Relaxed structures: Pt6Zn8Al

Films of Pt6Zn8Al were cut with (0001) or (10-11) faces. Each has the bulk's composition, and bare surfaces. Indices refer to the conventional cell of the ordered crystal (R-3). On the hexagonal axes of the simpler crystal in which Al and Zn aren't told apart, (0001) is of the type {0001}. The in-plane lattice was held at the bulk's, and all atoms relaxed.

Pt6Zn8Al (R-3), relaxed in PBEsol:
{"group": "R-3", "cell": {"a": 7.296, "c": 15.459}, "sites": [["Al", "3a", 0, 0, 0], ["Pt", "18f", 0.0008, 0.3305, 0.0506], ["Zn", "6c", 0, 0, 0.3322], ["Zn", "18f", 0.0003, 0.6659, 0.1205]]}

Pt6Zn8Al (R-3), relaxed in r2SCAN+rVV10:
{"group": "R-3", "cell": {"a": 7.289, "c": 15.485}, "sites": [["Al", "3a", 0, 0, 0], ["Pt", "18f", 0.0006, 0.3302, 0.0514], ["Zn", "6c", 0, 0, 0.3324], ["Zn", "18f", 0.0005, 0.666, 0.1202]]}

The (0001) surface of Pt6Zn8Al (R-3), 10.3 Å film, relaxed in r2SCAN:
30
Lattice="7.3211 0 0 -3.6606 6.3403 0 0 0 21.8745" pbc="T T F"
Zn -1.186 2.107 6.582
Zn 2.429 4.26 6.582
Zn -1.243 6.314 6.582
Pt 4.856 0.033 7.525
Pt 1.261 2.118 7.525
Pt 4.865 4.189 7.525
Zn 0 0 8.29
Al 3.661 2.113 8.341
Zn 0 4.227 8.305
Pt 2.459 0.026 9.171
Pt 6.069 2.116 9.171
Pt 2.454 4.198 9.171
Zn 1.206 2.104 10.197
Zn -2.441 4.244 10.197
Zn 1.236 6.333 10.197
Zn 2.425 0.008 11.678
Zn 6.102 2.096 11.678
Zn 2.455 4.236 11.678
Pt 1.207 2.142 12.703
Pt -2.409 4.224 12.703
Pt 1.202 6.314 12.703
Al 0 4.227 13.534
Zn 0 0 13.585
Zn 3.661 2.113 13.569
Pt -1.204 2.151 14.349
Pt 2.4 4.222 14.349
Pt -1.196 6.307 14.349
Zn 4.904 0.026 15.293
Zn 1.231 2.081 15.293
Zn 4.847 4.234 15.293

The (0001) surface of Pt6Zn8Al (R-3), 10.3 Å film, relaxed in PBEsol:
30
Lattice="7.2964 0 0 -3.6482 6.3189 0 0 0 21.8745" pbc="T T F"
Zn -1.185 2.101 6.586
Zn 2.421 4.242 6.586
Zn -1.236 6.295 6.586
Pt 4.842 0.031 7.553
Pt 1.254 2.11 7.553
Pt 4.849 4.178 7.553
Zn 0 0 8.305
Zn 0 4.213 8.321
Al 3.648 2.106 8.376
Pt 2.445 0.02 9.166
Pt 6.057 2.107 9.166
Pt 2.443 4.192 9.166
Zn 1.205 2.1 10.208
Zn -2.432 4.226 10.208
Zn 1.227 6.312 10.208
Zn 2.421 0.007 11.667
Zn 6.08 2.093 11.667
Zn 2.444 4.219 11.667
Pt 1.205 2.127 12.709
Pt -2.409 4.212 12.709
Pt 1.204 6.299 12.709
Al 0 4.213 13.498
Zn 0 0 13.569
Zn 3.648 2.106 13.554
Pt -1.201 2.141 14.322
Pt 2.394 4.208 14.322
Pt -1.194 6.288 14.322
Zn 4.884 0.024 15.288
Zn 1.227 2.077 15.288
Zn 4.833 4.218 15.288

The (10-11) surface of Pt6Zn8Al (R-3), 11.7 Å film, relaxed in r2SCAN:
30
Lattice="6.6843 -0.0048 0 -2.6706 6.1276 0 0 0 24.1649" pbc="T T F"
Pt -0.573 3.337 7.09
Zn -1.018 5.777 7.076
Zn 5.761 0.691 7.289
Pt 1.898 4.59 7.572
Zn 1.468 2.067 7.921
Zn 3.894 3.329 8.378
Pt 3.402 0.718 8.716
Al 0.089 4.345 9.231
Pt -0.735 1.944 9.522
Zn 2.776 5.5 9.898
Zn 1.236 0.666 10.407
Pt 4.753 4.22 10.781
Zn 3.915 1.8 11.051
Pt 0.617 5.45 11.368
Zn 0.099 2.85 11.844
Zn 2.562 4.16 12.321
Pt 2.044 1.56 12.797
Zn -1.254 5.21 13.113
Pt 4.593 2.784 13.384
Zn 4.096 0.216 13.758
Zn -0.115 1.509 14.267
Pt 3.396 5.066 14.643
Al 2.573 2.665 14.934
Pt 1.93 0.164 15.449
Zn -1.232 3.68 15.787
Zn 1.193 4.942 16.244
Pt 0.763 2.42 16.593
Zn 6.255 0.186 16.876
Zn 3.679 1.233 17.089
Pt 3.234 3.672 17.075

The (10-11) surface of Pt6Zn8Al (R-3), 11.7 Å film, relaxed in PBEsol:
30
Lattice="6.6558 -0.0008 0 -2.6556 6.103 0 0 0 24.1649" pbc="T T F"
Pt -0.546 3.304 7.11
Zn -1.039 5.733 7.148
Zn 5.737 0.689 7.301
Pt 1.887 4.57 7.571
Zn 1.48 2.056 7.959
Zn 3.888 3.328 8.394
Pt 3.416 0.707 8.73
Al 0.112 4.312 9.256
Pt -0.742 1.934 9.533
Zn 2.78 5.476 9.901
Zn 1.235 0.665 10.401
Pt 4.749 4.207 10.797
Zn 3.875 1.814 11.044
Pt 0.623 5.446 11.371
Zn 0.101 2.84 11.849
Zn 2.553 4.145 12.316
Pt 2.031 1.539 12.794
Zn -1.221 5.171 13.121
Pt 4.561 2.777 13.368
Zn 4.075 0.217 13.764
Zn -0.126 1.508 14.264
Pt 3.396 5.05 14.632
Al 2.542 2.672 14.909
Pt 1.893 0.174 15.434
Zn -1.234 3.656 15.771
Zn 1.174 4.929 16.205
Pt 0.767 2.414 16.594
Zn 6.228 0.192 16.864
Zn 3.693 1.251 17.017
Pt 3.2 3.681 17.055

The (10-11) surface of Pt6Zn8Al (R-3), 11.7 Å film, relaxed in r2SCAN+rVV10:
30
Lattice="6.6598 -0.0078 0 -2.6636 6.104 0 0 0 24.1649" pbc="T T F"
Pt -0.575 3.323 7.102
Zn -1.039 5.755 7.104
Zn 5.737 0.691 7.299
Pt 1.891 4.57 7.58
Zn 1.458 2.059 7.947
Zn 3.879 3.317 8.399
Pt 3.393 0.712 8.728
Al 0.091 4.324 9.241
Pt -0.736 1.935 9.535
Zn 2.766 5.476 9.903
Zn 1.234 0.666 10.411
Pt 4.735 4.206 10.79
Zn 3.886 1.8 11.049
Pt 0.617 5.431 11.371
Zn 0.097 2.84 11.846
Zn 2.551 4.14 12.319
Pt 2.031 1.548 12.794
Zn -1.237 5.179 13.116
Pt 4.573 2.766 13.374
Zn 4.078 0.21 13.754
Zn -0.117 1.504 14.262
Pt 3.384 5.045 14.63
Al 2.558 2.656 14.924
Pt 1.919 0.163 15.437
Zn -1.23 3.663 15.765
Zn 1.19 4.921 16.218
Pt 0.757 2.41 16.585
Zn 6.235 0.177 16.866
Zn 3.687 1.225 17.061
Pt 3.223 3.657 17.063
